Relaxed structures: Ti3Pd5

In Ti3Pd5, one Ti atom in 12 (next to 10 Pd and 4 Ti) was replaced by Ge, As or Sr. All runs used one cell of 32 atoms, in which the atoms and the lattice relaxed.

Ge substituting for Ti (next to 10 Pd and 4 Ti) in Ti3Pd5 (P4/mmm), 1 in 12, relaxed in r2SCAN (VASP):
{"group": "I4/mmm", "cell": {"a": 6.53, "c": 23.052}, "sites": [["Ge", "2a", 0, 0, 0], ["Pd", "4d", 0, 0.5, 0.25], ["Pd", "4e", 0, 0, 0.1322], ["Pd", "4e", 0, 0, 0.2511], ["Pd", "4e", 0, 0, 0.373], ["Pd", "8g", 0, 0.5, 0.1293], ["Pd", "16m", 0.2478, 0.2478, 0.0597], ["Ti", "2b", 0, 0, 0.5], ["Ti", "4c", 0, 0.5, 0], ["Ti", "16m", 0.2486, 0.2486, 0.318]]}

Ge substituting for Ti (next to 10 Pd and 4 Ti) in Ti3Pd5 (P4/mmm), 1 in 12, relaxed in PBEsol (VASP):
{"group": "I4/mmm", "cell": {"a": 6.495, "c": 22.743}, "sites": [["Ge", "2a", 0, 0, 0], ["Pd", "4d", 0, 0.5, 0.25], ["Pd", "4e", 0, 0, 0.1321], ["Pd", "4e", 0, 0, 0.2512], ["Pd", "4e", 0, 0, 0.3733], ["Pd", "8g", 0, 0.5, 0.1291], ["Pd", "16m", 0.2477, 0.2477, 0.0601], ["Ti", "2b", 0, 0, 0.5], ["Ti", "4c", 0, 0.5, 0], ["Ti", "16m", 0.2486, 0.2486, 0.3181]]}

As substituting for Ti (next to 10 Pd and 4 Ti) in Ti3Pd5 (P4/mmm), 1 in 12, relaxed in r2SCAN (VASP):
{"group": "I4/mmm", "cell": {"a": 6.54, "c": 23.041}, "sites": [["As", "2a", 0, 0, 0], ["Pd", "4d", 0, 0.5, 0.25], ["Pd", "4e", 0, 0, 0.1322], ["Pd", "4e", 0, 0, 0.2511], ["Pd", "4e", 0, 0, 0.3727], ["Pd", "8g", 0, 0.5, 0.1293], ["Pd", "16m", 0.2496, 0.2496, 0.0598], ["Ti", "2b", 0, 0, 0.5], ["Ti", "4c", 0, 0.5, 0], ["Ti", "16m", 0.2485, 0.2485, 0.318]]}

As substituting for Ti (next to 10 Pd and 4 Ti) in Ti3Pd5 (P4/mmm), 1 in 12, relaxed in PBEsol (VASP):
{"group": "I4/mmm", "cell": {"a": 6.503, "c": 22.74}, "sites": [["As", "2a", 0, 0, 0], ["Pd", "4d", 0, 0.5, 0.25], ["Pd", "4e", 0, 0, 0.1321], ["Pd", "4e", 0, 0, 0.2512], ["Pd", "4e", 0, 0, 0.373], ["Pd", "8g", 0, 0.5, 0.1291], ["Pd", "16m", 0.2493, 0.2493, 0.0602], ["Ti", "2b", 0, 0, 0.5], ["Ti", "4c", 0, 0.5, 0], ["Ti", "16m", 0.2485, 0.2485, 0.3181]]}

Sr substituting for Ti (next to 10 Pd and 4 Ti) in Ti3Pd5 (P4/mmm), 1 in 12, relaxed in r2SCAN (VASP):
{"group": "I4/mmm", "cell": {"a": 6.631, "c": 23.146}, "sites": [["Pd", "4d", 0, 0.5, 0.25], ["Pd", "4e", 0, 0, 0.1313], ["Pd", "4e", 0, 0, 0.2485], ["Pd", "4e", 0, 0, 0.3639], ["Pd", "8g", 0, 0.5, 0.1297], ["Pd", "16m", 0.2308, 0.2308, 0.4376], ["Sr", "2a", 0, 0, 0], ["Ti", "2b", 0, 0, 0.5], ["Ti", "4c", 0, 0.5, 0], ["Ti", "16m", 0.2495, 0.2495, 0.1826]]}

Sr substituting for Ti (next to 10 Pd and 4 Ti) in Ti3Pd5 (P4/mmm), 1 in 12, relaxed in PBEsol (VASP):
{"group": "I4/mmm", "cell": {"a": 6.585, "c": 22.868}, "sites": [["Pd", "4d", 0, 0.5, 0.25], ["Pd", "4e", 0, 0, 0.131], ["Pd", "4e", 0, 0, 0.2485], ["Pd", "4e", 0, 0, 0.3641], ["Pd", "8g", 0, 0.5, 0.1294], ["Pd", "16m", 0.2313, 0.2313, 0.4374], ["Sr", "2a", 0, 0, 0], ["Ti", "2b", 0, 0, 0.5], ["Ti", "4c", 0, 0.5, 0], ["Ti", "16m", 0.2495, 0.2495, 0.1826]]}
